Crystal record: In4GaP3As2 (Imm2)

This crystal was modelled from In4GaP3Sb2 (Imm2; itself made from InP by substitution) by replacing Sb by As.

Structure relaxed by r2SCAN in our DFT code. Also run on that structure: G0W0@r2SCAN (VASP).

Computing times, on virtual CPUs of a shared AMD EPYC server
Method | k-points | One run
r2SCAN (our DFT code) | 7×7×7 | 3.7 min on 1 CPU
HISS (our DFT code) | 4×4×4 | 2.5 min on 2 CPUs
HSE06 (our DFT code) | 7×7×7 | 1.7 min on 12 CPUs
G0W0@r2SCAN (VASP) | 3×3×3 | not given
evGW@r2SCAN (VASP) | 2×2×2 | not given
One run is the wall time to compute the 10-atom cell from scratch, at fixed geometry with those k-points, plus any analysis of its bands, orbitals and charges, which differs between methods.

The G0W0@r2SCAN gap is rough, as its basis and k-mesh aren't fully converged. The formation energy's elemental references include orthorhombic P. For the thermal conductivity, force constants were fitted to randomly displaced supercells, with k-meshes of their own, for the phonons' Boltzmann equation with three-phonon, four-phonon and isotope scattering. The crystal is perfect, ordered and at its 0 K volume, and conduction and scattering by electrons are left out. With r2SCAN or PBEsol, half of about 90 measured crystals came within a fifth and nine in ten within a factor of 2, not counting the softest and most anharmonic, for which no value is given. A random alloy can conduct several times less than an ordered one, and tens of times less if its masses differ widely. A learned potential lacks long-range dipole forces, and is typically 10 to 25% from DFT.

data_In4GaP3As2
_symmetry_space_group_name_H-M 'Imm2'
_symmetry_Int_Tables_number 44
_cell_length_a 4.159
_cell_length_b 4.169
_cell_length_c 29.586
_cell_angle_alpha 90
_cell_angle_beta 90
_cell_angle_gamma 90
loop_
_atom_site_label
_atom_site_fract_x
_atom_site_fract_y
_atom_site_fract_z
P1 0 0.5 0.3467
P2 0.5 0 0.4471
P3 0.5 0 0.0473
Ga1 0 0 0.8039
In1 0 0 0.9971
In2 0 0 0.5974
In3 0 0 0.2043
In4 0 0 0.397
As1 0 0.5 0.151
As2 0.5 0 0.2582

At 0 K, r2SCAN finds no imaginary vibration at the zone centre.

Band gap (eV): r2SCAN gives 0.64, G0W0@r2SCAN gives 0.97
Formation energy (eV/atom): r2SCAN gives −0.385
Volume per atom (Å³): r2SCAN gives 25.65
Mean lattice thermal conductivity at 300 K (W/(m K)): r2SCAN gives 20.4

In r2SCAN the gap is direct; the valence edge is mainly As p and P p; the conduction edge is mainly In s and P s. evGW@r2SCAN tends to overestimate gaps. The self-consistent evGW@r2SCAN in the program VASP gives a band gap of 1.05 eV. PBEsol in our DFT code disagrees on the band gap, giving 0.18 eV. Local-orbital WC in the program SIESTA disagrees on the band gap, giving 0.23 eV.